Relaxed structures: Ce

In pure Ce, every Ce atom was replaced by Ti, Y or La. Each began in the structure of Ce, and the atoms and the lattice relaxed within its symmetry.

Ce (P63/mmc), relaxed in PBEsol (VASP) (doubtful):
{"group": "P6_3/mmc", "cell": {"a": 3.079, "c": 5.702}, "sites": [["Ce", "2c", "1/3", "2/3", 0.25]]}
